Orthorhombic Cs2SnCl3I3 from first principles

The starting structure is that of Cs2SnI6 (Fm-3m), with 1/2 of the I replaced by Cl in one ordered arrangement.

The geometry is from PBE (our DFT code, 420 eV cutoff) under symmetry constraints. Single-point runs followed with the hybrid HSE06 (VASP) and r2SCAN (VASP). Values from the machine-learned potential PET-OMAD-S follow a separate relaxation.

Computing times, on virtual CPUs of a shared Intel Xeon (Granite Rapids) server
Method | k-points | One run
PBE (our DFT code) | 4×4×4 | 2.5 min on 1 CPU
r2SCAN (VASP) | 4×4×4 | not given
HSE06 (VASP) | 2×2×2 | not given
PET-OMAD-S | n/a | under 1 s on 1 CPU
One run is the wall time to compute the 9-atom cell from scratch, at fixed geometry with those k-points, plus any analysis of its bands, orbitals and charges, which differs between methods.

Spin-orbit coupling is left out of the properties listed below, though the crystal holds I. The formation energy's elemental references include the I2 molecule.

Property | Method and value
Band gap (eV) | PBE gives 0.85, HSE06 gives 1.70, r2SCAN gives 1.12
Formation energy (eV/atom) | PBE gives −1.297, PET-OMAD-S gives −1.312
Volume per atom (Å³) | PBE gives 42.62, PET-OMAD-S gives 37.81
Harmonic-mean electron mass (m_e) | PBE gives 0.428

In PBE the gap is direct; the valence edge is mainly I p; the conduction edge is mainly Sn s, I p and Cl p.

At 0 K, PBE finds a vibration that is very soft or unstable.

data_Cs2SnCl3I3
_symmetry_space_group_name_H-M 'Fmm2'
_symmetry_Int_Tables_number 42
_cell_length_a 11.37
_cell_length_b 11.528
_cell_length_c 11.706
_cell_angle_alpha 90
_cell_angle_beta 90
_cell_angle_gamma 90
loop_
_atom_site_label
_atom_site_fract_x
_atom_site_fract_y
_atom_site_fract_z
Cl1 0 0.2174 0.0069
Cl2 0 0 0.2184
Sn1 0 0 0.0056
I1 0.2531 0 0.0027
I2 0 0 0.7579
Cs1 0.25 0.25 0.2494

Sn has 3 Cl at 2.49 to 2.51 and 3 I at 2.88 to 2.90 Å.